Orthorhombic Pb2V2O7 from first principles

The starting structure is that of Ca2Sb2O7 (Imma), with Sb replaced by V, and Ca replaced by Pb.

Method
VASP relaxed the atoms and the lattice in PBE+U, with PBE PAW potentials (O, V_pv, Pb_d), a 520 eV cutoff, Gaussian smearing of 0.05 eV, U = 3.25 eV on V d and 4×4×4 k-points along the computed cell's own vectors. r2SCAN was run once at that geometry, with no U, from the same starting spins. The spins are collinear and spin–orbit coupling is left out, so no moment has an orbital part. An atom's moment is the part within a sphere round it, so the atoms' moments needn't add up to the cell's.

Computing times, on virtual CPUs of a shared server
Method | k-points | Work | Runs | Total CPU time
PBE+U (VASP) | 4×4×4 | 1 cell of 22 atoms, relaxed | 4 | 2 h
r2SCAN (VASP) | 4×4×4 | 1 cell of 22 atoms, fixed geometry | 1 | 62 min
A total includes any relaxation, mostly from another method's geometry, and further runs for band edges, spin states, other properties or references, whose cells and meshes can differ.

A machine-learned potential finds that the relaxed structure, once disturbed, distorts and gains about 43 meV per atom or more. The PBE+U formation energy is against the pure elements, each relaxed by the same method but with no U on V. It includes the fitted corrections of Wang et al. (2021) that the Materials Project uses: −0.687 eV for each O and −1.700 eV for each V. In a test on known compounds, such values lay typically 0.05 eV per atom from measured enthalpies, and over 0.18 in one case of ten. It doesn't show whether the crystal is stable against other compounds.

Results
Net spin moment of the 22-atom cell: PBE+U gives 0.00 μB, r2SCAN gives 0.00 μB
Formation energy: PBE+U gives −1.999 eV/atom
Volume: PBE+U gives 12.87 Å³ per atom

In PBE+U the state given has no atom with a moment of 0.1 μB or more, and a gap at the computed k-points. Its spins started with sizes of 3 μB on V. The crystal was first relaxed from a start with parallel spins, and two other patterns of signs were then tried at that geometry. Both ended with much the same moments as the first. An order that wasn't tried may lie lower. The relaxation kept the symmetry of the atoms and their starting spins. Any distortions of under 0.02 Å were then averaged out.

Structure
The crystal is orthorhombic, Imma (No. 74), with a = 7.239 Å, b = 10.240 Å, c = 7.642 Å. These and the sites are of the conventional cell, and the computed one has 22 atoms.

Element | Site | Position | Spin moment in PBE+U (μB) | Spin moment in r2SCAN (μB)
O | 16j | 0.1926, 0.1187, 0.5795 | 0.00 | 0.00
O | 4e | 0, 3/4, 0.1711 | 0.00 | 0.00
O | 8h | 0, 0.0886, 0.2875 | 0.00 | 0.00
V | 4d | 1/4, 1/4, 3/4 | 0.00 | 0.00
V | 4b | 0, 0, 1/2 | 0.00 | 0.00
Pb | 4c | 1/4, 1/4, 1/4 | 0.00 | 0.00
Pb | 4a | 0, 0, 0 | 0.00 | 0.00